Computed properties of Hf2Zr4Pt3Rh3 (Pmmm)

This crystal was modelled from HfZr2Rh3 (Immm) by making a 1 + 1 superlattice of Rh and Pt (010) planes (on the ordered crystal's own axes).

We optimised the atoms and lattice with plane-wave r2SCAN in VASP, keeping the symmetry. We then ran OFR2 (VASP) on the result. For comparison we relaxed it with PBEsol (Quantum ESPRESSO) and the machine-learned potential PET-MAD-S 1.6.

Computing times, on virtual CPUs of a shared AMD EPYC server
Method | k-points | One run
r2SCAN (VASP) | 10×7×2 | not given
r2SCAN (GPAW) | 10×7×2 | 11 min on 8 CPUs
PBEsol (Quantum ESPRESSO) | 10×7×2 | not given
OFR2 (VASP) | 10×7×2 | not given
PET-MAD-S 1.6 | n/a | under 1 s on 1 CPU
One run is the wall time to compute the 12-atom cell from scratch, at fixed geometry with those k-points, plus any analysis of its bands, orbitals and charges, which differs between methods.

OFR2 is an orbital-free form of r2SCAN, made for metals, which takes the density's Laplacian in place of the kinetic energy density. The density of states is a broadened average over interpolated bands, and can be 20% or more from the value at the Fermi level itself.

data_Hf2Zr4Pt3Rh3
_symmetry_space_group_name_H-M 'Pmmm'
_symmetry_Int_Tables_number 47
_cell_length_a 3.449
_cell_length_b 4.275
_cell_length_c 15.006
_cell_angle_alpha 90
_cell_angle_beta 90
_cell_angle_gamma 90
loop_
_atom_site_label
_atom_site_fract_x
_atom_site_fract_y
_atom_site_fract_z
Zr1 0.5 0 0.3261
Zr2 0 0.5 0.1787
Pt1 0 0 0.5
Rh1 0.5 0.5 0
Pt2 0.5 0 0.1414
Rh2 0 0.5 0.3588
Hf1 0 0 0
Hf2 0.5 0.5 0.5

At 0 K, PET-MAD-S 1.6 finds it unstable, with imaginary vibration in a supercell of 48 atoms (down to 50i cm⁻¹).

Property | Method and value
Formation energy (eV/atom) | r2SCAN gives −1.076, PBEsol gives −0.967, PET-MAD-S 1.6 gives −1.059
Volume per atom (Å³) | r2SCAN gives 18.44, PBEsol gives 18.05, PET-MAD-S 1.6 gives 18.49
Bulk modulus (GPa) | PET-MAD-S 1.6 gives 166
Density of states within 0.4 eV of E_F (states/eV per atom) | r2SCAN gives 0.46, PBEsol gives 0.54, OFR2 gives 0.52

It has no band gap in r2SCAN.